Relaxed structures: In2O3

A uniaxial stress strained In2O3 along [0001]. Positive strain is tensile. The atoms and the rest of the lattice relaxed, so that the only stress is the imposed one.

In2O3 (R-3c), -3% uniaxial strain along [0001], relaxed in PBEsol (GPAW):
{"group": "R-3c", "cell": {"a": 5.551, "c": 14.082}, "sites": [["In", "12c", 0, 0, 0.1405], ["O", "18e", 0, 0.2953, 0.75]]}

In2O3 (R-3c), -1.5% uniaxial strain along [0001], relaxed in PBEsol (GPAW):
{"group": "R-3c", "cell": {"a": 5.529, "c": 14.3}, "sites": [["In", "12c", 0, 0, 0.1416], ["O", "18e", 0, 0.2955, 0.75]]}

In2O3 (R-3c), +1.5% uniaxial strain along [0001], relaxed in PBEsol (GPAW):
{"group": "R-3c", "cell": {"a": 5.486, "c": 14.736}, "sites": [["In", "12c", 0, 0, 0.1435], ["O", "18e", 0, 0.2962, 0.25]]}

In2O3 (R-3c), +3% uniaxial strain along [0001], relaxed in PBEsol (GPAW):
{"group": "R-3c", "cell": {"a": 5.464, "c": 14.953}, "sites": [["In", "12c", 0, 0, 0.1444], ["O", "18e", 0, 0.2965, 0.75]]}

In2O3 (R-3c), +3% uniaxial strain along [0001], other dimensions held, relaxed in PBEsol (GPAW):
{"group": "R-3c", "cell": {"a": 5.507, "c": 14.953}, "sites": [["In", "12c", 0, 0, 0.1443], ["O", "18e", 0, 0.2965, 0.25]]}
